Relaxed structures: MgS

In MgS, one S atom in 24 (site 2 of 3) was replaced by P, As or Se. All runs used one cell of 48 atoms, in which the atoms and the lattice relaxed.

P substituting for S (site 2 of 3) in MgS (P63mc), 1 in 24, spin-polarized, relaxed in r2SCAN (VASP):
{"group": "P3m1", "cell": {"a": 8.004, "c": 19.641}, "sites": [["Mg", "1a", 0, 0, 0.3337], ["Mg", "1a", 0, 0, 0.6597], ["Mg", "1b", "1/3", "2/3", 0.1668], ["Mg", "1b", "1/3", "2/3", 0.8338], ["Mg", "1c", "2/3", "1/3", 0.0035], ["Mg", "1c", "2/3", "1/3", 0.4999], ["Mg", "3d", 0.0001, 0.5, 0.6656], ["Mg", "3d", 0.167, 0.334, 0.0012], ["Mg", "3d", 0.1676, 0.3352, 0.4987], ["Mg", "3d", 0.3324, 0.1662, 0.1669], ["Mg", "3d", 0.3384, 0.1692, 0.8365], ["Mg", "3d", 0.5002, 0.0004, 0.3327], ["P", "1a", 0, 0, 0.7867], ["S", "1a", 0, 0, 0.4585], ["S", "1b", "1/3", "2/3", 0.2915], ["S", "1b", "1/3", "2/3", 0.9588], ["S", "1c", "2/3", "1/3", 0.1274], ["S", "1c", "2/3", "1/3", 0.6248], ["S", "3d", 0.0003, 0.5002, 0.7916], ["S", "3d", 0.1668, 0.3336, 0.1257], ["S", "3d", 0.1687, 0.3374, 0.6229], ["S", "3d", 0.3326, 0.1663, 0.2916], ["S", "3d", 0.3353, 0.1676, 0.961], ["S", "3d", 0.5005, 0.001, 0.4573]]}

P substituting for S (site 2 of 3) in MgS (P63mc), 1 in 24, spin-polarized, relaxed in PBEsol (VASP):
{"group": "P3m1", "cell": {"a": 8.003, "c": 19.6}, "sites": [["Mg", "1a", 0, 0, 0.3337], ["Mg", "1a", 0, 0, 0.6595], ["Mg", "1b", "1/3", "2/3", 0.1666], ["Mg", "1b", "1/3", "2/3", 0.8338], ["Mg", "1c", "2/3", "1/3", 0.0034], ["Mg", "1c", "2/3", "1/3", 0.4999], ["Mg", "3d", 0.1669, 0.3338, 0.001], ["Mg", "3d", 0.1676, 0.3353, 0.4987], ["Mg", "3d", 0.3322, 0.1661, 0.1667], ["Mg", "3d", 0.3381, 0.169, 0.8361], ["Mg", "3d", 0.5001, 0.0001, 0.6658], ["Mg", "3d", 0.5002, 0.0004, 0.3326], ["P", "1a", 0, 0, 0.7873], ["S", "1a", 0, 0, 0.4588], ["S", "1b", "1/3", "2/3", 0.2915], ["S", "1b", "1/3", "2/3", 0.9589], ["S", "1c", "2/3", "1/3", 0.1276], ["S", "1c", "2/3", "1/3", 0.625], ["S", "3d", 0.0006, 0.5003, 0.7916], ["S", "3d", 0.1668, 0.3336, 0.1257], ["S", "3d", 0.1688, 0.3375, 0.6232], ["S", "3d", 0.3324, 0.1662, 0.2916], ["S", "3d", 0.3353, 0.1676, 0.9609], ["S", "3d", 0.5006, 0.0011, 0.4574]]}

As substituting for S (site 2 of 3) in MgS (P63mc), 1 in 24, spin-polarized, relaxed in r2SCAN (VASP):
{"group": "P3m1", "cell": {"a": 8.012, "c": 19.669}, "sites": [["As", "1a", 0, 0, 0.7853], ["Mg", "1a", 0, 0, 0.334], ["Mg", "1a", 0, 0, 0.6554], ["Mg", "1b", "1/3", "2/3", 0.1669], ["Mg", "1b", "1/3", "2/3", 0.834], ["Mg", "1c", "2/3", "1/3", 0.0051], ["Mg", "1c", "2/3", "1/3", 0.4997], ["Mg", "3d", 0.1671, 0.3341, 0.0015], ["Mg", "3d", 0.1681, 0.3363, 0.498], ["Mg", "3d", 0.3318, 0.1659, 0.1672], ["Mg", "3d", 0.3434, 0.1717, 0.8377], ["Mg", "3d", 0.5001, 0.0001, 0.6656], ["Mg", "3d", 0.5003, 0.0005, 0.3323], ["S", "1a", 0, 0, 0.4587], ["S", "1b", "1/3", "2/3", 0.2915], ["S", "1b", "1/3", "2/3", 0.959], ["S", "1c", "2/3", "1/3", 0.1287], ["S", "1c", "2/3", "1/3", 0.6247], ["S", "3d", 0.0005, 0.5002, 0.7917], ["S", "3d", 0.1669, 0.3337, 0.126], ["S", "3d", 0.1696, 0.3393, 0.6219], ["S", "3d", 0.3321, 0.1661, 0.2917], ["S", "3d", 0.3363, 0.1681, 0.962], ["S", "3d", 0.5008, 0.0015, 0.4567]]}

As substituting for S (site 2 of 3) in MgS (P63mc), 1 in 24, spin-polarized, relaxed in PBEsol (VASP):
{"group": "P3m1", "cell": {"a": 8.004, "c": 19.661}, "sites": [["As", "1a", 0, 0, 0.7844], ["Mg", "1a", 0, 0, 0.3343], ["Mg", "1a", 0, 0, 0.6543], ["Mg", "1b", "1/3", "2/3", 0.167], ["Mg", "1b", "1/3", "2/3", 0.8341], ["Mg", "1c", "2/3", "1/3", 0.0054], ["Mg", "1c", "2/3", "1/3", 0.4998], ["Mg", "3d", 0.1671, 0.3342, 0.0016], ["Mg", "3d", 0.1684, 0.3368, 0.4979], ["Mg", "3d", 0.3316, 0.1658, 0.1671], ["Mg", "3d", 0.3424, 0.1712, 0.838], ["Mg", "3d", 0.5001, 0.0003, 0.6657], ["Mg", "3d", 0.5003, 0.0007, 0.3322], ["S", "1a", 0, 0, 0.4591], ["S", "1b", "1/3", "2/3", 0.2915], ["S", "1b", "1/3", "2/3", 0.959], ["S", "1c", "2/3", "1/3", 0.129], ["S", "1c", "2/3", "1/3", 0.6247], ["S", "3d", 0.0006, 0.5003, 0.7917], ["S", "3d", 0.1669, 0.3338, 0.1259], ["S", "3d", 0.1701, 0.3401, 0.6218], ["S", "3d", 0.3318, 0.1659, 0.2916], ["S", "3d", 0.3363, 0.1682, 0.9623], ["S", "3d", 0.5009, 0.0018, 0.4566]]}

Se substituting for S (site 2 of 3) in MgS (P63mc), 1 in 24, relaxed in r2SCAN (VASP):
{"group": "P3m1", "cell": {"a": 8.026, "c": 19.549}, "sites": [["Mg", "1a", 0, 0, 0.3334], ["Mg", "1a", 0, 0, 0.6606], ["Mg", "1b", "1/3", "2/3", 0.1661], ["Mg", "1b", "1/3", "2/3", 0.8333], ["Mg", "1c", "2/3", "1/3", 0.0026], ["Mg", "1c", "2/3", "1/3", 0.4997], ["Mg", "3d", 0.1668, 0.3336, 0.0004], ["Mg", "3d", 0.1673, 0.3346, 0.4991], ["Mg", "3d", 0.3324, 0.1662, 0.1664], ["Mg", "3d", 0.3425, 0.1713, 0.8349], ["Mg", "3d", 0.5001, 0.0001, 0.3326], ["Mg", "3d", 0.5001, 0.0003, 0.6658], ["S", "1a", 0, 0, 0.459], ["S", "1b", "1/3", "2/3", 0.2916], ["S", "1b", "1/3", "2/3", 0.9589], ["S", "1c", "2/3", "1/3", 0.1272], ["S", "1c", "2/3", "1/3", 0.6251], ["S", "3d", 0.0006, 0.5003, 0.7916], ["S", "3d", 0.1667, 0.3334, 0.1256], ["S", "3d", 0.1679, 0.3359, 0.6241], ["S", "3d", 0.3327, 0.1664, 0.2918], ["S", "3d", 0.3352, 0.1676, 0.9602], ["S", "3d", 0.5003, 0.0006, 0.458], ["Se", "1a", 0, 0, 0.791]]}

Se substituting for S (site 2 of 3) in MgS (P63mc), 1 in 24, relaxed in PBEsol (VASP):
{"group": "P3m1", "cell": {"a": 8.024, "c": 19.519}, "sites": [["Mg", "1a", 0, 0, 0.3335], ["Mg", "1a", 0, 0, 0.6599], ["Mg", "1b", "1/3", "2/3", 0.1661], ["Mg", "1b", "1/3", "2/3", 0.8334], ["Mg", "1c", "2/3", "1/3", 0.0027], ["Mg", "1c", "2/3", "1/3", 0.4997], ["Mg", "3d", 0.1668, 0.3336, 0.0004], ["Mg", "3d", 0.1674, 0.3349, 0.499], ["Mg", "3d", 0.3323, 0.1662, 0.1663], ["Mg", "3d", 0.3426, 0.1713, 0.835], ["Mg", "3d", 0.5001, 0.0002, 0.3324], ["Mg", "3d", 0.5002, 0.0003, 0.6658], ["S", "1a", 0, 0, 0.4591], ["S", "1b", "1/3", "2/3", 0.2916], ["S", "1b", "1/3", "2/3", 0.959], ["S", "1c", "2/3", "1/3", 0.1275], ["S", "1c", "2/3", "1/3", 0.6252], ["S", "3d", 0.0007, 0.5003, 0.7917], ["S", "3d", 0.1667, 0.3335, 0.1257], ["S", "3d", 0.1681, 0.3363, 0.624], ["S", "3d", 0.3326, 0.1663, 0.2919], ["S", "3d", 0.3351, 0.1676, 0.9605], ["S", "3d", 0.5004, 0.0007, 0.4579], ["Se", "1a", 0, 0, 0.7907]]}
